Hf2ZrS2Se4 (Cm)

The starting structure is that of HfSe2 (P-3m1), with 1/3 of the Hf replaced by Zr and 1/3 of the Se replaced by S in one ordered arrangement.

Method
Our DFT code relaxed the cell in PBE+D3(BJ), with our DFT code's soft PAW datasets, plane waves to 420 eV, Gaussian smearing of 0.02 eV. That geometry also served for the hybrid PBE0@PBE (GPAW). A copy was also relaxed with the machine-learned potential MACE-MPA-0+D3(BJ).

Computing times, on virtual CPUs of a shared Intel Xeon (Granite Rapids) server
Method | k-points | One run
PBE+D3(BJ) (our DFT code) | 7×5×7 | not given
GLLB-SC (GPAW) | 7×5×7 | 5.6 min on 4 CPUs
PBE0@PBE (GPAW) | 4×3×4 | 9.5 min on 4 CPUs
MACE-MPA-0+D3(BJ) | n/a | under 1 s on 1 CPU
One run is the wall time to compute the 9-atom cell from scratch, at fixed geometry with those k-points, plus any analysis of its bands, orbitals and charges, which differs between methods.

The PBE0@PBE k-mesh misses a band edge, which was reached by a step of 0.09 eV along the PBE+D3(BJ) bands. The formation energy's elemental references include the S8 molecule.

Properties
Property | PBE+D3(BJ) | PBE0@PBE | MACE-MPA-0+D3(BJ)
Band gap (eV) | 0.34 | 1.77 | n/a
Formation energy (eV/atom) | −1.449 | n/a | −1.474
Volume per atom (Å³) | 23.51 | n/a | 23.27
Bulk modulus (GPa) | n/a | n/a | 36

In PBE+D3(BJ) the gap is indirect; the valence edge is mainly Se p and S p; the conduction edge is mainly Zr d and Hf d.

Stability
At 0 K, MACE-MPA-0+D3(BJ) finds no imaginary vibration in a supercell of 72 atoms.

Structure
The crystal is monoclinic (Cm). Its primitive cell in POSCAR format:
Hf2ZrS2Se4
1.0
0 3.6888 0
0.0379 0 5.9937
9.5709 -1.8444 0.0584
S Se Zr Hf
2 4 1 2
Direct
0.2231 0.7639 0.4462
0.1111 0.2368 0.2223
0.4437 0.2652 0.8874
0.8882 0.7359 0.7764
0.7758 0.2721 0.5515
0.5585 0.726 0.117
0.0015 0.9986 0.003
0.3314 0.0014 0.6628
0.6667 0 0.3334